Computed properties of K3BiF6 (R3)

K3BiF6 was built from Rb3BiF6 (R3) by replacing Rb by K.

We optimised the atoms and lattice with plane-wave r2SCAN in our DFT code, keeping the symmetry. We then ran the hybrid HSE06 (our DFT code) on the result. For comparison we relaxed it with PBEsol (our DFT code).

Computing times, on virtual CPUs of a shared AMD EPYC server
Method | k-points | One run
r2SCAN (our DFT code) | 4×4×4 | 29 s on 1 CPU
PBEsol (our DFT code) | 4×4×4 | 20 s on 1 CPU
SCAN+rVV10 (VASP) | 4×4×4 | not given
r2SCAN+D3(BJ) (GPAW) | 4×4×4 | not given
HISS (our DFT code) | 3×3×3 | 57 s on 1 CPU
HSE06 (our DFT code) | 3×3×3 | 47 s on 1 CPU
HSE06+BSE (VASP) | 4×4×4 | not given
One run is the wall time to compute the 10-atom cell from scratch, at fixed geometry with those k-points, plus any analysis of its bands, orbitals and charges, which differs between methods. The time of a method with +BSE in its name includes its semilocal bands and screening, but not the run whose gap it borrows.

Spin-orbit coupling is left out of the properties listed below, though the crystal holds Bi.

data_K3BiF6
_symmetry_space_group_name_H-M 'R3'
_symmetry_Int_Tables_number 146
_cell_length_a 6.551
_cell_length_b 6.551
_cell_length_c 15.88
_cell_angle_alpha 90
_cell_angle_beta 90
_cell_angle_gamma 120
loop_
_atom_site_label
_atom_site_fract_x
_atom_site_fract_y
_atom_site_fract_z
F1 0.3483 0.0546 0.2166
F2 0.0671 0.641 0.0332
K1 0 0 0.9967
K2 0 0 0.7715
K3 0 0 0.5031
Bi1 0 0 0.2746

K has 6 F at 2.60 to 2.74 Å; Bi has 6 F at 2.22 to 2.32 Å.

At 0 K, r2SCAN finds no imaginary vibration at the zone centre.

Property | r2SCAN | HSE06 | PBEsol
Band gap (eV) | 5.36 | 6.28 | 4.92
Formation energy (eV/atom) | −2.842 | n/a | −2.661
Volume per atom (Å³) | 19.68 | n/a | 19.87
Mean static permittivity | 5.8 | n/a | 6.2
Bulk modulus (GPa) | n/a | n/a | 27
Harmonic-mean electron mass (m_e) | 1.507 | n/a | 1.412

In r2SCAN the valence edge is mainly F p and Bi s; the conduction edge is mainly Bi p and K s. LDA in the program GPAW disagrees on the volume per atom, giving 18.04 Å³. Excitons were added by the Bethe-Salpeter equation (HSE06+BSE, in VASP), on PBEsol bands moved rigidly to the gap of HSE06. In tests, such excitons' binding energies lay up to 35% above those of published calculations. The ions are held still. In a polar crystal their screening weakens the real binding, at times severalfold if it is well under 1 eV. The equation's k-mesh and limited bands can put its refractive index 5% off, or 10% near the absorption edge. HSE06's gap is often 1 to 3 eV too narrow in a wide-gap crystal, and about 1 eV in a thin film, which puts the excitons too low by as much, and an index up to 15% too high. In HSE06+BSE, the lowest direct exciton's binding energy is 2.12 eV, the lowest bright exciton's energy is 4.16 eV and the mean refractive index at 589 nm is 1.62. The binding energy counts from the smallest direct gap, and that exciton is bright.